Relaxed structures: AgSn

The crystal structure of AgSn was changed from CsCl type to CuPt type, Cmm2 or NiAs type. The composition was held, and the atoms and the lattice relaxed within each structure's symmetry.

AgSn (Pm-3m), unstable to distortion according to a learned potential, relaxed in revTPSS (VASP):
{"group": "Pm-3m", "cell": {"a": 3.484}, "sites": [["Ag", "1a", 0, 0, 0], ["Sn", "1b", 0.5, 0.5, 0.5]]}

AgSn (Pm-3m), unstable to distortion according to a learned potential, relaxed in LDA (CP2K):
{"group": "Pm-3m", "cell": {"a": 3.464}, "sites": [["Ag", "1a", 0, 0, 0], ["Sn", "1b", 0.5, 0.5, 0.5]]}

AgSn (R-3m), unstable to distortion according to a learned potential, relaxed in r2SCAN (VASP):
{"group": "R-3m", "cell": {"a": 3.373, "c": 13.318}, "sites": [["Ag", "3a", 0, 0, 0], ["Sn", "3b", 0, 0, 0.5]]}

AgSn (R-3m), unstable to distortion according to a learned potential, relaxed in revTPSS (VASP):
{"group": "R-3m", "cell": {"a": 3.294, "c": 13.355}, "sites": [["Ag", "3a", 0, 0, 0], ["Sn", "3b", 0, 0, 0.5]]}

AgSn (R-3m), unstable to distortion according to a learned potential, relaxed in LDA (CP2K):
{"group": "R-3m", "cell": {"a": 3.315, "c": 13.013}, "sites": [["Ag", "3a", 0, 0, 0], ["Sn", "3b", 0, 0, 0.5]]}

AgSn (P4mm), relaxed in r2SCAN (VASP):
{"group": "P4mm", "cell": {"a": 3.341, "c": 11.816}, "sites": [["Ag", "1a", 0, 0, 0.3158], ["Ag", "1a", 0, 0, 0.9936], ["Ag", "1b", 0.5, 0.5, 0.8573], ["Sn", "1a", 0, 0, 0.7027], ["Sn", "1b", 0.5, 0.5, 0.152], ["Sn", "1b", 0.5, 0.5, 0.4786]]}

AgSn (P4mm), relaxed in PBEsol (VASP):
{"group": "P4mm", "cell": {"a": 3.324, "c": 11.508}, "sites": [["Ag", "1a", 0, 0, 0.3149], ["Ag", "1a", 0, 0, 0.9943], ["Ag", "1b", 0.5, 0.5, 0.8578], ["Sn", "1a", 0, 0, 0.7019], ["Sn", "1b", 0.5, 0.5, 0.1517], ["Sn", "1b", 0.5, 0.5, 0.4795]]}

AgSn (P4mm), relaxed in revTPSS (VASP):
{"group": "P4mm", "cell": {"a": 3.315, "c": 11.498}, "sites": [["Ag", "1a", 0, 0, 0.3146], ["Ag", "1a", 0, 0, 0.9953], ["Ag", "1b", 0.5, 0.5, 0.8572], ["Sn", "1a", 0, 0, 0.7007], ["Sn", "1b", 0.5, 0.5, 0.1518], ["Sn", "1b", 0.5, 0.5, 0.4804]]}

AgSn (P4mm), relaxed in LDA (CP2K):
{"group": "P4mm", "cell": {"a": 3.298, "c": 11.448}, "sites": [["Ag", "1a", 0, 0, 0.3146], ["Ag", "1a", 0, 0, 0.9946], ["Ag", "1b", 0.5, 0.5, 0.858], ["Sn", "1a", 0, 0, 0.7025], ["Sn", "1b", 0.5, 0.5, 0.1519], ["Sn", "1b", 0.5, 0.5, 0.4785]]}

AgSn (P63/mmc), unstable to distortion according to a learned potential, relaxed in revTPSS (VASP):
{"group": "P6_3/mmc", "cell": {"a": 4.331, "c": 5.508}, "sites": [["Ag", "2a", 0, 0, 0], ["Sn", "2c", "1/3", "2/3", 0.25]]}

AgSn (P63/mmc), unstable to distortion according to a learned potential, relaxed in LDA (CP2K):
{"group": "P6_3/mmc", "cell": {"a": 4.298, "c": 5.485}, "sites": [["Ag", "2a", 0, 0, 0], ["Sn", "2c", "1/3", "2/3", 0.25]]}
